Relaxed structures: TlIn

The In and Tl atoms of TlIn were arranged in different patterns on the sites that they share. All patterns used one cell of 8 atoms, and the atoms and the lattice relaxed.

TlIn (R-3m), relaxed in PBE (GPAW):
{"group": "R-3m", "cell": {"a": 3.454, "c": 16.782}, "sites": [["In", "3a", 0, 0, 0], ["Tl", "3b", 0, 0, 0.5]]}

TlIn (P4/mmm), relaxed in PBE (GPAW):
{"group": "P4/mmm", "cell": {"a": 3.369, "c": 5.102}, "sites": [["In", "1a", 0, 0, 0], ["Tl", "1d", 0.5, 0.5, 0.5]]}

TlIn (P4/mmm), relaxed in LDA (CP2K):
{"group": "P4/mmm", "cell": {"a": 3.235, "c": 5.008}, "sites": [["In", "1a", 0, 0, 0], ["Tl", "1d", 0.5, 0.5, 0.5]]}

TlIn (Imma), relaxed in PBE (GPAW):
{"group": "Imma", "cell": {"a": 6.905, "b": 9.717, "c": 6.893}, "sites": [["In", "4a", 0, 0, 0], ["In", "4d", 0.25, 0.25, 0.75], ["Tl", "4b", 0, 0, 0.5], ["Tl", "4c", 0.25, 0.25, 0.25]]}

TlIn (Imma), relaxed in LDA (CP2K):
{"group": "Imma", "cell": {"a": 6.679, "b": 9.441, "c": 6.646}, "sites": [["In", "4b", 0, 0, 0.5], ["In", "4d", 0.25, 0.25, 0.75], ["Tl", "4a", 0, 0, 0], ["Tl", "4c", 0.25, 0.25, 0.25]]}

TlIn (Fd-3m), relaxed in PBE (GPAW):
{"group": "Fd-3m", "origin": 2, "cell": {"a": 9.742}, "sites": [["In", "16c", 0, 0, 0], ["Tl", "16d", 0, 0, 0.5]]}

TlIn (Fd-3m), relaxed in LDA (CP2K):
{"group": "Fd-3m", "origin": 2, "cell": {"a": 9.429}, "sites": [["In", "16c", 0, 0, 0], ["Tl", "16d", 0, 0, 0.5]]}
